Relaxed structures: Sr2NbTiO6

Biaxial strain was applied to Sr2NbTiO6 in the (001) plane. Positive strain is tensile. The atoms and the rest of the lattice relaxed, so that the only stress is the imposed one.

Sr2NbTiO6 (P4/mmm), +1.5% biaxial strain in the (001) plane, relaxed in PBEsol:
{"group": "P4/mmm", "cell": {"a": 4.019, "c": 7.861}, "sites": [["Nb", "1d", 0.5, 0.5, 0.5], ["O", "2e", 0, 0.5, 0.5], ["O", "2f", 0, 0.5, 0], ["O", "2h", 0.5, 0.5, 0.2479], ["Sr", "2g", 0, 0, 0.2332], ["Ti", "1c", 0.5, 0.5, 0]]}

Sr2NbTiO6 (P4/mmm), +3% biaxial strain in the (001) plane, relaxed in PBEsol:
{"group": "P4/mmm", "cell": {"a": 4.078, "c": 7.807}, "sites": [["Nb", "1d", 0.5, 0.5, 0.5], ["O", "2e", 0, 0.5, 0.5], ["O", "2f", 0, 0.5, 0], ["O", "2h", 0.5, 0.5, 0.2479], ["Sr", "2g", 0, 0, 0.2333], ["Ti", "1c", 0.5, 0.5, 0]]}

Sr2NbTiO6 (P4/mmm), +4.5% biaxial strain in the (001) plane, relaxed in PBEsol:
{"group": "P4/mmm", "cell": {"a": 4.137, "c": 7.757}, "sites": [["Nb", "1d", 0.5, 0.5, 0.5], ["O", "2e", 0, 0.5, 0.5], ["O", "2f", 0, 0.5, 0], ["O", "2h", 0.5, 0.5, 0.2479], ["Sr", "2g", 0, 0, 0.2337], ["Ti", "1c", 0.5, 0.5, 0]]}

Sr2NbTiO6 (P4/mmm), +4.5% biaxial strain in the (001) plane, other dimensions held, relaxed in PBEsol:
{"group": "P4/mmm", "cell": {"a": 4.137, "c": 7.919}, "sites": [["Nb", "1d", 0.5, 0.5, 0.5], ["O", "2e", 0, 0.5, 0.5], ["O", "2f", 0, 0.5, 0], ["O", "2h", 0.5, 0.5, 0.2486], ["Sr", "2g", 0, 0, 0.2323], ["Ti", "1c", 0.5, 0.5, 0]]}
